Relaxed structures: TiVAl2

In TiVAl2, every Ti atom was replaced by Zr, Nb or Hf. Each began in the structure of TiVAl2, and the atoms and the lattice relaxed within its symmetry.

TiVAl2 (I4/mmm), relaxed in HISS:
{"group": "I4/mmm", "cell": {"a": 3.846, "c": 8.043}, "sites": [["Al", "4d", 0, 0.5, 0.25], ["Ti", "2a", 0, 0, 0], ["V", "2b", 0, 0, 0.5]]}

TiVAl2 (I4/mmm), relaxed in HSE06:
{"group": "I4/mmm", "cell": {"a": 3.864, "c": 8.005}, "sites": [["Al", "4d", 0, 0.5, 0.25], ["Ti", "2a", 0, 0, 0], ["V", "2b", 0, 0, 0.5]]}

ZrVAl2 (I4/mmm), relaxed in PBEsol:
{"group": "I4/mmm", "cell": {"a": 4.01, "c": 8.135}, "sites": [["Al", "4d", 0, 0.5, 0.25], ["V", "2b", 0, 0, 0.5], ["Zr", "2a", 0, 0, 0]]}

ZrVAl2 (I4/mmm), relaxed in HSE06:
{"group": "I4/mmm", "cell": {"a": 4.029, "c": 8.202}, "sites": [["Al", "4d", 0, 0.5, 0.25], ["V", "2b", 0, 0, 0.5], ["Zr", "2a", 0, 0, 0]]}

NbVAl2 (I4/mmm), relaxed in PBEsol:
{"group": "I4/mmm", "cell": {"a": 3.841, "c": 8.229}, "sites": [["Al", "4d", 0, 0.5, 0.25], ["Nb", "2a", 0, 0, 0], ["V", "2b", 0, 0, 0.5]]}

NbVAl2 (I4/mmm), relaxed in HSE06:
{"group": "I4/mmm", "cell": {"a": 3.853, "c": 8.267}, "sites": [["Al", "4d", 0, 0.5, 0.25], ["Nb", "2a", 0, 0, 0], ["V", "2b", 0, 0, 0.5]]}

HfVAl2 (I4/mmm), relaxed in PBEsol:
{"group": "I4/mmm", "cell": {"a": 3.981, "c": 8.128}, "sites": [["Al", "4d", 0, 0.5, 0.25], ["Hf", "2a", 0, 0, 0], ["V", "2b", 0, 0, 0.5]]}

HfVAl2 (I4/mmm), relaxed in HISS:
{"group": "I4/mmm", "cell": {"a": 3.986, "c": 8.249}, "sites": [["Al", "4d", 0, 0.5, 0.25], ["Hf", "2a", 0, 0, 0], ["V", "2b", 0, 0, 0.5]]}

HfVAl2 (I4/mmm), relaxed in HSE06:
{"group": "I4/mmm", "cell": {"a": 4.0, "c": 8.212}, "sites": [["Al", "4d", 0, 0.5, 0.25], ["Hf", "2a", 0, 0, 0], ["V", "2b", 0, 0, 0.5]]}

ZrVAl2 (I4/mmm), held on the lattice of TiVAl2, relaxed in r2SCAN:
{"group": "I4/mmm", "cell": {"a": 3.875, "c": 8.005}, "sites": [["Al", "4d", 0, 0.5, 0.25], ["V", "2b", 0, 0, 0.5], ["Zr", "2a", 0, 0, 0]]}

ZrVAl2 (I4/mmm), held on the lattice of TiVAl2, relaxed in PBEsol:
{"group": "I4/mmm", "cell": {"a": 3.853, "c": 7.968}, "sites": [["Al", "4d", 0, 0.5, 0.25], ["V", "2b", 0, 0, 0.5], ["Zr", "2a", 0, 0, 0]]}

ZrVAl2 (I4/mmm), held on the lattice of TiVAl2, relaxed in HSE06:
{"group": "I4/mmm", "cell": {"a": 3.864, "c": 8.004}, "sites": [["Al", "4d", 0, 0.5, 0.25], ["V", "2b", 0, 0, 0.5], ["Zr", "2a", 0, 0, 0]]}
